Computed properties of Hg5Zn2Se7 (I-4m2)

This crystal was derived from Hg5Zn2Te7 (I-4m2; itself made from HgTe by substitution) by replacing Te by Se.

We optimised the atoms and lattice with plane-wave r2SCAN in our DFT code, keeping the symmetry. We then ran the hybrid HSE06 (our DFT code) on the result.

Computing times, on virtual CPUs of a shared AMD EPYC server
Method | k-points | One run
r2SCAN (our DFT code) | 6×6×6 | 1.9 min on 2 CPUs
r2SCANh (VASP) | 3×3×3 | not given
HSE06 (our DFT code) | 3×3×3 | 57 s on 4 CPUs
One run is the wall time to compute the 14-atom cell from scratch, at fixed geometry with those k-points, plus any analysis of its bands, orbitals and charges, which differs between methods.

Spin-orbit coupling is left out of the properties listed below, though the crystal holds Hg. For the thermal conductivity, force constants were fitted to randomly displaced supercells, with k-meshes of their own, for the phonons' Boltzmann equation with three-phonon, four-phonon and isotope scattering. The crystal is perfect, ordered and at its 0 K volume, and conduction and scattering by electrons are left out. With r2SCAN or PBEsol, half of about 90 measured crystals came within a fifth and nine in ten within a factor of 2, not counting the softest and most anharmonic, for which no value is given. Heat that tunnels between modes is added, by Wigner's formula. Where a gap was too narrow for Born charges, long-range dipole forces are left out, which in tests changed a value by up to about 10%. Where vibrations are sensitive to thermal motion, as here, PBEsol has typically come out a sixth too low. A random alloy can conduct several times less than an ordered one, and tens of times less if its masses differ widely. A learned potential lacks long-range dipole forces, and is typically 10 to 25% from DFT.

Property | r2SCAN | HSE06
Band gap (eV) | 0.00 | 0.36
Formation energy (eV/atom) | −0.408 | n/a
Volume per atom (Å³) | 27.44 | n/a
Mean lattice thermal conductivity at 300 K (W/(m K)) | 0.638 | n/a

It has no band gap in r2SCAN. PBEsol in our DFT code disagrees on the mean lattice thermal conductivity at 300 K, giving 1.170 W/(m K). The machine-learned potential PET-OMat-S disagrees on the mean lattice thermal conductivity at 300 K, giving 1.021 W/(m K).

At 0 K, r2SCAN finds no imaginary vibration at the zone centre.

{"space_group": "I-4m2 (No. 119)", "abc_angstrom": [4.242, 4.242, 42.701], "angles": [90, 90, 90], "sites": [["Zn", "4e", 0, 0, 0.1439], ["Se", "4f", 0, 0.5, 0.0378], ["Se", "4f", 0.5, 0, 0.1135], ["Se", "4f", 0, 0.5, 0.1743], ["Se", "2d", 0.5, 0, 0.25], ["Hg", "4e", 0, 0, 0.4245], ["Hg", "2a", 0, 0, 0], ["Hg", "4e", 0, 0, 0.2878]]}